Monoclinic VNbCN from first principles

The starting structure is that of NbN (Fm-3m), with 1/2 of the N replaced by C and 1/2 of the Nb replaced by V in one ordered arrangement.

VASP relaxed the cell in r2SCAN, with PBE PAW potentials (C, N, V_sv, Nb_sv), a 520 eV cutoff, Gaussian smearing of 0.1 eV. A copy was also relaxed with PBEsol (VASP) and the machine-learned potential PET-MAD-S 1.6.

Computing times, on virtual CPUs of a shared Intel Xeon server
Method | k-points | One run
r2SCAN (VASP) | 13×13×7 | not given
r2SCAN (GPAW) | 13×13×7 | 17 min on 8 CPUs
PBEsol (VASP) | 13×13×7 | not given
mBEEF (VASP) | 13×13×7 | not given
PET-MAD-S 1.6 | n/a | under 1 s on 1 CPU
PBEsol+DMFT (w2dynamics) | 12×6×12 | not given
One run is the wall time to compute the 8-atom cell from scratch, at fixed geometry with those k-points, plus any analysis of its bands, orbitals and charges, which differs between methods. DMFT's k-points and times are for primitive cells, which can have fewer atoms, and one run covers its bands and all the iterations of its loop.

The formation energy's elemental references include diamond-cubic C. The density of states is a broadened average over interpolated bands, and can be 20% or more from the value at the Fermi level itself. The k-mesh alone can make changes of about 3% in the density of states, so its trend here is hardly resolved.

Formation energy (eV/atom): r2SCAN gives −0.935, PBEsol gives −0.901, PET-MAD-S 1.6 gives −0.922
Volume per atom (Å³): r2SCAN gives 10.07, PBEsol gives 9.85, PET-MAD-S 1.6 gives 10.10
Bulk modulus (GPa): PET-MAD-S 1.6 gives 257
Density of states at E_F (states/eV per atom): r2SCAN gives 0.36, PBEsol gives 0.39

It has no band gap in r2SCAN, and the states at the Fermi level are mainly V d and Nb d. Dynamical mean-field theory (PBEsol+DMFT in w2dynamics; U = 3.1 eV and J = 0.48 eV on Nb d; U = 5.8 eV and J = 0.64 eV on V d; a static U of 6 eV on N p) describes the paramagnet at 600 K. Such results depend on U and J, and some true Mott insulators stay metals. The paramagnet is a Fermi liquid. It has a mass enhancement of 1.2 and no large unscreened d moment.

At 0 K, PET-MAD-S 1.6 finds no imaginary vibration in a supercell of 64 atoms.

{"space_group": "C2/m (No. 12)", "abc_angstrom": [10.168, 3.05, 5.283], "angles": [90, 100.41, 90], "sites": [["C", "4i", 0.2552, 0, 0.243], ["N", "2b", 0, 0.5, 0], ["N", "2c", 0, 0, 0.5], ["V", "4i", 0.8568, 0, 0.1185], ["Nb", "4i", 0.6264, 0, 0.3602]]}